Triclinic Ba4BiP3O10 from first principles

This crystal was built from Ba2Bi2O5 (P21/c) by replacing 75% of the Bi by Sb in an ordered pattern, then replacing Sb by P.

Method
We optimised the atoms and lattice with plane-wave PBEsol in our DFT code. We then ran the hybrid HSE06 (VASP) on the result. For comparison we relaxed it with the machine-learned potential SevenNet-0+D3(BJ).

Computing times, on virtual CPUs of a shared AMD EPYC server
Method | k-points | One run
PBEsol (our DFT code) | 3×3×4 | 73 s on 1 CPU
r2SCAN (our DFT code) | 3×3×4 | 65 s on 1 CPU
LMBJ (VASP) | 3×3×4 | not given
HISS (our DFT code) | 2×2×2 | 93 s on 1 CPU
HSE06 (VASP) | 2×2×2 | not given
SevenNet-0+D3(BJ) | n/a | under 1 s on 1 CPU
One run is the wall time to compute the 18-atom cell from scratch, at fixed geometry with those k-points, plus any analysis of its bands, orbitals and charges, which differs between methods.

An atom moved by 1.2 Å as the cell relaxed, so its bonds may not be those that it was built with. Spin-orbit coupling is left out of the properties listed below, though the crystal holds Bi. The formation energy's elemental references include orthorhombic P. A review of the runs doubts the mean static permittivity, band gap and volume per atom from r2SCAN (our DFT code), as this method may have relaxed the cell to another structure than the given one.

Structure
The crystal is triclinic (P1). Its primitive cell in fractional coordinates:
a, b, c = 7.191, 7.294, 5.955 Å; α, β, γ = 89.16°, 93.99°, 96.01°
O 0.0617 0.0127 0.007
O 0.014 0.501 0.3845
O 0.3613 0.9107 0.8628
O 0.6911 0.2394 0.019
O 0.7 0.2473 0.5896
O 0.3325 0.6947 0.4022
O 0.1472 0.0881 0.6076
O 0.7279 0.9097 0.332
O 0.6391 0.5328 0.8017
O 0.2974 0.3864 0.2215
Ba 0.3989 0.047 0.28
Ba 0.7064 0.9025 0.7912
Ba 0.6581 0.5574 0.3042
Ba 0.2353 0.4673 0.7546
P 0.1865 0.57 0.236
P 0.773 0.3691 0.8131
P 0.1454 0.9188 0.7913
Bi 0.9241 0.145 0.3018

Properties
Band gap (eV): PBEsol gives 2.31, HSE06 gives 3.55
Formation energy (eV/atom): PBEsol gives −2.360, SevenNet-0+D3(BJ) gives −2.403
Volume per atom (Å³): PBEsol gives 17.22, SevenNet-0+D3(BJ) gives 17.76
Mean static permittivity: PBEsol gives 19.2

In PBEsol the gap is direct; the valence edge is mainly O p and P p.

Stability
At 0 K, PBEsol finds no imaginary vibration at the zone centre.